Relaxed structures: HfTi3Si8

One point defect at a time was put into HfTi3Si8: Si vacancy (next to 2 Hf, 4 Si and 2 Ti); Ti vacancy (site 2 of 2). The perfect cell has 36 atoms. Its lattice was held, and the atoms relaxed.

HfTi3Si8 (Amm2), relaxed in r2SCAN (VASP):
{"group": "Amm2", "cell": {"a": 7.166, "b": 3.565, "c": 13.826}, "sites": [["Hf", "2a", 0, 0, 0.1041], ["Si", "2a", 0, 0, 0.4407], ["Si", "2a", 0, 0, 0.7554], ["Si", "2b", 0.5, 0, 0.4372], ["Si", "2b", 0.5, 0, 0.7506], ["Si", "4c", 0.2531, 0, 0.2532], ["Si", "4c", 0.2579, 0, 0.5529], ["Ti", "2b", 0.5, 0, 0.106], ["Ti", "4c", 0.2512, 0, 0.8969]]}

A neutral Si vacancy (next to 2 Hf, 4 Si and 2 Ti) in HfTi3Si8 (Amm2), 36-atom cell, relaxed in r2SCAN (VASP):
35
Lattice="7.1664 -3.5653 0 0 5.348 -6.913 0 5.348 6.913" pbc="T T T"
Si 3.606 3.568 -6.088
Ti 5.368 1.791 -5.499
Ti 1.798 5.355 -5.51
Si 3.611 1.756 -3.46
Si 1.805 3.529 -3.493
Si 5.358 3.567 -3.508
Si 0.009 5.319 -3.538
Si 3.583 5.348 -3.479
Ti 3.592 3.571 -1.451
Ti 3.574 7.125 -1.451
Ti 3.583 0 -1.44
Hf 0.007 3.609 -1.415
Hf 0 7.131 -1.448
Si 5.335 -1.783 -0.823
Si 1.832 1.783 -0.823
Si 5.335 1.796 -0.709
Si 5.326 5.334 -0.701
Si 1.841 5.362 -0.701
Si 1.831 8.9 -0.709
Si 0 1.783 0.784
Si 3.56 1.78 0.825
Si 3.583 5.348 0.883
Si 7.165 5.297 0.902
Si 0.001 5.399 0.902
Ti 5.368 -0.007 1.403
Ti 1.798 3.557 1.414
Ti 5.316 3.56 1.422
Ti 1.851 7.137 1.422
Si 7.157 0.029 3.375
Si 1.808 1.781 3.405
Si 5.362 1.819 3.42
Si 5.394 5.304 3.424
Si 1.772 5.392 3.424
Si 3.555 3.592 3.453
Hf 7.159 1.739 5.498

A neutral Si vacancy (next to 2 Hf, 4 Si and 2 Ti) in HfTi3Si8 (Amm2), 36-atom cell, relaxed in PBEsol (GPAW):
35
Lattice="7.1599 -3.5624 0 0 5.3436 -6.8236 0 5.3436 6.8236" pbc="T T T"
Si 3.602 3.566 -5.979
Ti 5.364 1.788 -5.44
Ti 1.798 5.348 -5.449
Si 5.352 3.563 -3.46
Si 0.01 5.317 -3.496
Si 3.615 1.749 -3.418
Si 1.793 3.507 -3.447
Si 3.58 5.344 -3.433
Ti 3.58 0 -1.411
Hf 0.008 3.599 -1.381
Ti 3.588 3.567 -1.423
Hf 0 7.125 -1.415
Ti 3.572 7.12 -1.423
Si 5.324 -1.78 -0.838
Si 1.836 1.78 -0.838
Si 5.323 1.793 -0.729
Si 5.313 5.331 -0.721
Si 1.846 5.357 -0.721
Si 1.837 8.894 -0.729
Si 0 1.781 0.805
Si 3.557 1.778 0.845
Si 3.58 5.344 0.901
Si 7.159 5.293 0.916
Si 0.001 5.394 0.916
Ti 5.362 -0.004 1.375
Ti 1.796 3.556 1.384
Ti 5.312 3.557 1.388
Ti 1.848 7.131 1.388
Si 7.15 0.027 3.328
Si 1.808 1.78 3.363
Si 5.367 1.836 3.376
Si 3.545 3.595 3.405
Si 5.407 5.278 3.38
Si 1.753 5.41 3.38
Hf 7.152 1.744 5.443

A neutral Ti vacancy (site 2 of 2) in HfTi3Si8 (Amm2), 36-atom cell, relaxed in r2SCAN (VASP):
35
Lattice="7.1664 -3.5653 0 0 5.348 -6.913 0 5.348 6.913" pbc="T T T"
Si 3.584 3.558 -6.102
Ti 5.375 1.78 -5.497
Ti 1.796 5.364 -5.462
Si 3.583 1.783 -3.477
Si 7.139 1.787 -3.538
Si 1.813 3.563 -3.5
Si 5.344 3.566 -3.506
Si 3.576 5.369 -3.405
Si 1.832 7.133 -3.406
Ti 3.578 -0.011 -1.438
Hf 0 3.565 -1.405
Ti 3.588 3.576 -1.438
Hf 7.126 3.567 -1.417
Si 5.263 -1.884 -0.828
Si 1.903 5.45 -0.828
Si 5.256 5.465 -0.814
Si 1.911 8.796 -0.814
Si 1.852 1.793 -0.7
Si 5.314 1.773 -0.7
Si 0 8.913 0.744
Si 7.133 -1.769 0.798
Si 0.034 5.335 0.798
Si 3.582 5.355 0.811
Si 3.583 1.783 0.901
Ti 1.792 7.134 1.416
Ti 5.349 0.017 1.451
Ti 1.817 3.548 1.451
Ti 5.371 3.549 1.451
Si 0 3.565 3.376
Si 1.823 5.347 3.407
Si 5.354 5.35 3.413
Si 0.027 7.126 3.375
Si 5.335 1.78 3.507
Si 3.59 3.545 3.508
Hf 0.04 5.346 5.496

A neutral Ti vacancy (site 2 of 2) in HfTi3Si8 (Amm2), 36-atom cell, relaxed in PBEsol (GPAW):
35
Lattice="7.1599 -3.5624 0 0 5.3436 -6.8236 0 5.3436 6.8236" pbc="T T T"
Si 3.581 3.557 -5.987
Ti 5.366 1.778 -5.435
Ti 1.796 5.36 -5.399
Si 7.133 1.785 -3.496
Si 1.812 3.561 -3.454
Si 5.335 3.563 -3.462
Si 3.58 1.781 -3.428
Si 3.573 5.365 -3.354
Si 1.829 7.127 -3.358
Ti 3.573 -0.009 -1.409
Hf 0 3.562 -1.373
Ti 3.586 3.572 -1.409
Hf 7.113 3.568 -1.387
Si 5.245 -1.893 -0.85
Si 1.915 5.455 -0.85
Si 5.232 5.474 -0.842
Si 1.928 8.775 -0.842
Si 1.857 1.792 -0.718
Si 5.303 1.77 -0.718
Si 7.127 -1.769 0.816
Si 0.033 5.332 0.816
Si 3.579 5.349 0.836
Si 0 8.906 0.758
Si 3.58 1.781 0.918
Ti 5.343 0.017 1.422
Ti 1.817 3.546 1.422
Ti 5.364 3.546 1.424
Ti 1.793 7.128 1.388
Si 0 3.562 3.328
Si 0.027 7.121 3.328
Si 1.825 5.343 3.362
Si 5.347 5.345 3.37
Si 5.331 1.779 3.466
Si 3.587 3.541 3.469
Hf 0.047 5.338 5.437
